Relaxed structures: Si3CO8

One point defect at a time was put into Si3CO8: O vacancy (site 1 of 4); O vacancy (site 2 of 4); H interstitial. The perfect cell has 24 atoms. Its lattice was held, and the atoms relaxed.

A neutral O vacancy (site 1 of 4) in Si3CO8 (C2), 24-atom cell, relaxed in PBEsol:
23
Lattice="0 -6.5599 0 -6.5687 0 -0.019 3.2655 3.28 -6.5101" pbc="T T T"
C -0.027 1.933 -6.496
O -1.04 2.87 -6.303
O 2.032 -0.496 -6.185
O -3.05 -2.055 -5.508
O 0.073 1.082 -5.392
Si -1.967 -3.201 -5.056
Si 1.111 -0.12 -4.876
O -2.813 2.138 -4.447
O -1.086 -2.583 -3.871
O -4.59 0.457 -3.659
Si 0.229 -1.773 -3.402
Si -3.27 1.243 -3.19
O 1.371 -2.877 -2.989
O -2.127 0.174 -2.788
O -0.116 -1.138 -1.927
O -3.608 -4.522 -1.82
Si -4.595 -3.267 -1.547
Si -1.251 -0.091 -1.455
O -0.424 -5.258 -1.148
O -3.584 -2.041 -1.128
O -5.652 -3.618 -0.344
O -2.087 -0.644 -0.152
C -0.115 -4.52 -0.032

A neutral O vacancy (site 2 of 4) in Si3CO8 (C2), 24-atom cell, relaxed in PBEsol:
23
Lattice="0 -6.5599 0 -6.5687 0 -0.019 3.2655 3.28 -6.5101" pbc="T T T"
O 1.976 -0.637 -6.424
C -0.005 2.039 -6.435
O -0.94 3.01 -6.099
O -3.165 -2.136 -5.486
O 0.422 1.334 -5.326
Si 1.3 -0.037 -5.052
Si -2.035 -3.197 -4.948
O 0.18 -1.089 -4.566
O -2.889 2.032 -4.65
O -4.292 0.157 -3.777
O -1.428 -2.683 -3.517
Si -3.164 1.221 -3.285
Si -0.052 -1.862 -3.17
O 1.187 -2.868 -2.903
O -1.757 0.603 -2.773
O -3.607 -4.466 -2.005
O -0.04 -0.931 -1.821
Si -4.661 -3.337 -1.548
Si -1.1 0.219 -1.329
O -3.824 -2.1 -0.882
O -5.746 -4.115 -0.639
O -2.187 -0.563 -0.425
C -0.255 -4.839 -0.165

A neutral H interstitial in Si3CO8 (C2), 24-atom cell, spin-polarized, relaxed in PBEsol:
25
Lattice="0 -6.5599 0 -6.5687 0 -0.019 3.2655 3.28 -6.5101" pbc="T T T"
C -3.312 -1.254 -6.458
O -1.335 2.904 -6.385
O 2.152 -0.456 -6.247
H 0.99 1.976 -5.467
O -3.105 -2.012 -5.324
Si -2.164 -3.324 -5.035
O 0.502 1.247 -5.024
Si 1.324 -0.126 -4.857
O -3.183 2.034 -4.646
O 0.258 -1.302 -4.548
O -1.364 -3.048 -3.658
O -4.306 -0.019 -3.548
Si -3.251 1.172 -3.259
Si -0.097 -2.148 -3.218
O -1.814 0.489 -2.976
O 1.13 -3.111 -2.815
O -3.57 -4.53 -1.914
O -0.366 -1.287 -1.862
Si -4.582 -3.344 -1.486
Si -1.216 0.052 -1.548
O -3.639 -2.058 -1.11
O -0.194 -5.346 -1.039
C -3.663 -0.758 -0.749
O -2.399 -0.27 -0.427
O -5.466 -3.722 -0.165
